Relaxed structures: BeZnS2

In BeZnS2, a fraction x of the Zn atoms was replaced by Hg. Every composition used one cell of 8 atoms with 2 of these sites, and the atoms and the lattice relaxed.

BeZnS2 (Pmn21), relaxed in PBEsol (VASP):
{"group": "Pmn2_1", "cell": {"a": 3.592, "b": 7.233, "c": 5.096}, "sites": [["Be", "2a", 0, 0.6148, 0.9978], ["S", "2a", 0, 0.3935, 0.7278], ["S", "2a", 0, 0.8587, 0.779], ["Zn", "2a", 0, 0.1371, 0.9996]]}

BeZnS2 (Pmn21), relaxed in PBEsol+D3 (GPAW):
{"group": "Pmn2_1", "cell": {"a": 3.569, "b": 7.187, "c": 5.06}, "sites": [["Be", "2a", 0, 0.6152, 0.9984], ["S", "2a", 0, 0.3934, 0.7279], ["S", "2a", 0, 0.8593, 0.7789], ["Zn", "2a", 0, 0.1373, 0.999]]}

BeZnS2 (Pmn21), relaxed in sX-LDA (VASP):
{"group": "Pmn2_1", "cell": {"a": 3.588, "b": 7.256, "c": 5.098}, "sites": [["Be", "2a", 0, 0.6134, 0.9966], ["S", "2a", 0, 0.3961, 0.7254], ["S", "2a", 0, 0.8565, 0.7831], ["Zn", "2a", 0, 0.1387, 0.9992]]}

Be2ZnHgS4 (Pm), relaxed in PBEsol+D3 (GPAW):
{"group": "Pm", "cell": {"a": 5.186, "b": 3.612, "c": 7.409, "beta": 90.13}, "sites": [["Be", "1a", 0.0029, 0, 0.3843], ["Be", "1b", 0.5036, 0.5, 0.6079], ["Hg", "1a", 0.0128, 0, 0.8594], ["S", "1a", 0.2321, 0, 0.1569], ["S", "1a", 0.2843, 0, 0.5869], ["S", "1b", 0.6746, 0.5, 0.8617], ["S", "1b", 0.7788, 0.5, 0.3951], ["Zn", "1b", 0.5025, 0.5, 0.1478]]}

Be2ZnHgS4 (Pm), relaxed in r2SCAN (GPAW):
{"group": "Pm", "cell": {"a": 5.266, "b": 3.662, "c": 7.514, "beta": 90.13}, "sites": [["Be", "1a", 0.0046, 0, 0.3843], ["Be", "1b", 0.5044, 0.5, 0.6081], ["Hg", "1a", 0.0128, 0, 0.8606], ["S", "1a", 0.234, 0, 0.1577], ["S", "1a", 0.283, 0, 0.5879], ["S", "1b", 0.6749, 0.5, 0.8614], ["S", "1b", 0.7771, 0.5, 0.3936], ["Zn", "1b", 0.5007, 0.5, 0.1463]]}

Be2ZnHgS4 (Pm), relaxed in sX-LDA (VASP):
{"group": "Pm", "cell": {"a": 5.215, "b": 3.631, "c": 7.464, "beta": 90.07}, "sites": [["Be", "1a", 0.0047, 0, 0.3867], ["Be", "1b", 0.5048, 0.5, 0.6068], ["Hg", "1a", 0.0125, 0, 0.8591], ["S", "1a", 0.2273, 0, 0.1585], ["S", "1a", 0.2849, 0, 0.5868], ["S", "1b", 0.6754, 0.5, 0.8579], ["S", "1b", 0.7802, 0.5, 0.3973], ["Zn", "1b", 0.5017, 0.5, 0.147]]}

BeHgS2 (Pmn21), relaxed in PBEsol (VASP):
{"group": "Pmn2_1", "cell": {"a": 3.688, "b": 7.658, "c": 5.35}, "sites": [["Be", "2a", 0, 0.6085, 0.9952], ["Hg", "2a", 0, 0.1533, 0.9862], ["S", "2a", 0, 0.4156, 0.7097], ["S", "2a", 0, 0.8471, 0.8131]]}

BeHgS2 (Pmn21), relaxed in sX-LDA (VASP):
{"group": "Pmn2_1", "cell": {"a": 3.677, "b": 7.663, "c": 5.322}, "sites": [["Be", "2a", 0, 0.6072, 0.9941], ["Hg", "2a", 0, 0.1523, 0.9859], ["S", "2a", 0, 0.416, 0.7095], ["S", "2a", 0, 0.8451, 0.8146]]}
